Relaxed structures: Zr2ZnAl

In Zr2ZnAl, every Zn atom was replaced by Mg, Cu or Ag. Each began in the structure of Zr2ZnAl, and the atoms and the lattice relaxed within its symmetry.

Zr2ZnAl (Pmmm), relaxed in MS-B86bl (VASP):
{"group": "Pmmm", "cell": {"a": 3.055, "b": 4.042, "c": 6.108}, "sites": [["Al", "1h", 0.5, 0.5, 0.5], ["Zn", "1f", 0.5, 0.5, 0], ["Zr", "2q", 0, 0, 0.2476]]}

Zr2ZnAl (Pmmm), relaxed in SCAN (GPAW):
{"group": "Pmmm", "cell": {"a": 3.105, "b": 4.01, "c": 5.984}, "sites": [["Al", "1h", 0.5, 0.5, 0.5], ["Zn", "1f", 0.5, 0.5, 0], ["Zr", "2q", 0, 0, 0.2476]]}

Zr2MgAl (Pmmm), relaxed in PBEsol (our DFT code):
{"group": "Pmmm", "cell": {"a": 3.064, "b": 4.159, "c": 6.264}, "sites": [["Al", "1h", 0.5, 0.5, 0.5], ["Mg", "1f", 0.5, 0.5, 0], ["Zr", "2q", 0, 0, 0.2608]]}

Zr2MgAl (Pmmm), relaxed in LDA (GPAW):
{"group": "Pmmm", "cell": {"a": 3.034, "b": 4.128, "c": 6.179}, "sites": [["Al", "1h", 0.5, 0.5, 0.5], ["Mg", "1f", 0.5, 0.5, 0], ["Zr", "2q", 0, 0, 0.2602]]}

Zr2MgAl (Pmmm), relaxed in MS-B86bl (VASP):
{"group": "Pmmm", "cell": {"a": 3.112, "b": 4.183, "c": 6.359}, "sites": [["Al", "1h", 0.5, 0.5, 0.5], ["Mg", "1f", 0.5, 0.5, 0], ["Zr", "2q", 0, 0, 0.2615]]}

Zr2MgAl (Pmmm), relaxed in SCAN (GPAW):
{"group": "Pmmm", "cell": {"a": 3.096, "b": 4.154, "c": 6.372}, "sites": [["Al", "1h", 0.5, 0.5, 0.5], ["Mg", "1f", 0.5, 0.5, 0], ["Zr", "2q", 0, 0, 0.2615]]}

Zr2CuAl (Pmmm), relaxed in PBEsol (our DFT code):
{"group": "Pmmm", "cell": {"a": 3.139, "b": 3.967, "c": 5.665}, "sites": [["Al", "1h", 0.5, 0.5, 0.5], ["Cu", "1f", 0.5, 0.5, 0], ["Zr", "2q", 0, 0, 0.2436]]}

Zr2CuAl (Pmmm), relaxed in LDA (GPAW):
{"group": "Pmmm", "cell": {"a": 3.113, "b": 3.936, "c": 5.581}, "sites": [["Al", "1h", 0.5, 0.5, 0.5], ["Cu", "1f", 0.5, 0.5, 0], ["Zr", "2q", 0, 0, 0.2431]]}

Zr2CuAl (Pmmm), relaxed in MS-B86bl (VASP):
{"group": "Pmmm", "cell": {"a": 3.172, "b": 3.97, "c": 5.764}, "sites": [["Al", "1h", 0.5, 0.5, 0.5], ["Cu", "1f", 0.5, 0.5, 0], ["Zr", "2q", 0, 0, 0.2438]]}

Zr2CuAl (Pmmm), relaxed in SCAN (GPAW):
{"group": "Pmmm", "cell": {"a": 3.191, "b": 3.951, "c": 5.7}, "sites": [["Al", "1h", 0.5, 0.5, 0.5], ["Cu", "1f", 0.5, 0.5, 0], ["Zr", "2q", 0, 0, 0.2436]]}

Zr2AgAl (Pmmm), relaxed in PBEsol (our DFT code):
{"group": "Pmmm", "cell": {"a": 3.131, "b": 4.199, "c": 5.754}, "sites": [["Ag", "1f", 0.5, 0.5, 0], ["Al", "1h", 0.5, 0.5, 0.5], ["Zr", "2q", 0, 0, 0.2522]]}

Zr2AgAl (Pmmm), relaxed in LDA (GPAW):
{"group": "Pmmm", "cell": {"a": 3.109, "b": 4.168, "c": 5.661}, "sites": [["Ag", "1f", 0.5, 0.5, 0], ["Al", "1h", 0.5, 0.5, 0.5], ["Zr", "2q", 0, 0, 0.2518]]}

Zr2AgAl (Pmmm), relaxed in MS-B86bl (VASP):
{"group": "Pmmm", "cell": {"a": 3.169, "b": 4.209, "c": 5.845}, "sites": [["Ag", "1f", 0.5, 0.5, 0], ["Al", "1h", 0.5, 0.5, 0.5], ["Zr", "2q", 0, 0, 0.2522]]}

Zr2AgAl (Pmmm), relaxed in SCAN (GPAW):
{"group": "Pmmm", "cell": {"a": 3.211, "b": 4.184, "c": 5.744}, "sites": [["Ag", "1f", 0.5, 0.5, 0], ["Al", "1h", 0.5, 0.5, 0.5], ["Zr", "2q", 0, 0, 0.2515]]}

Zr2MgAl (Pmmm), held on the lattice of Zr2ZnAl, relaxed in r2SCAN (our DFT code):
{"group": "Pmmm", "cell": {"a": 3.034, "b": 4.016, "c": 6.165}, "sites": [["Al", "1h", 0.5, 0.5, 0.5], ["Mg", "1f", 0.5, 0.5, 0], ["Zr", "2q", 0, 0, 0.2591]]}

Zr2MgAl (Pmmm), held on the lattice of Zr2ZnAl, relaxed in PBEsol (our DFT code):
{"group": "Pmmm", "cell": {"a": 3.02, "b": 3.998, "c": 6.049}, "sites": [["Al", "1h", 0.5, 0.5, 0.5], ["Mg", "1f", 0.5, 0.5, 0], ["Zr", "2q", 0, 0, 0.2587]]}

Zr2MgAl (Pmmm), held on the lattice of Zr2ZnAl, relaxed in LDA (GPAW):
{"group": "Pmmm", "cell": {"a": 2.997, "b": 3.962, "c": 5.962}, "sites": [["Al", "1h", 0.5, 0.5, 0.5], ["Mg", "1f", 0.5, 0.5, 0], ["Zr", "2q", 0, 0, 0.2581]]}

Zr2MgAl (Pmmm), held on the lattice of Zr2ZnAl, relaxed in MS-B86bl (VASP):
{"group": "Pmmm", "cell": {"a": 3.055, "b": 4.042, "c": 6.108}, "sites": [["Al", "1h", 0.5, 0.5, 0.5], ["Mg", "1f", 0.5, 0.5, 0], ["Zr", "2q", 0, 0, 0.2589]]}

Zr2MgAl (Pmmm), held on the lattice of Zr2ZnAl, relaxed in SCAN (GPAW):
{"group": "Pmmm", "cell": {"a": 3.105, "b": 4.01, "c": 5.985}, "sites": [["Al", "1h", 0.5, 0.5, 0.5], ["Mg", "1f", 0.5, 0.5, 0], ["Zr", "2q", 0, 0, 0.2579]]}
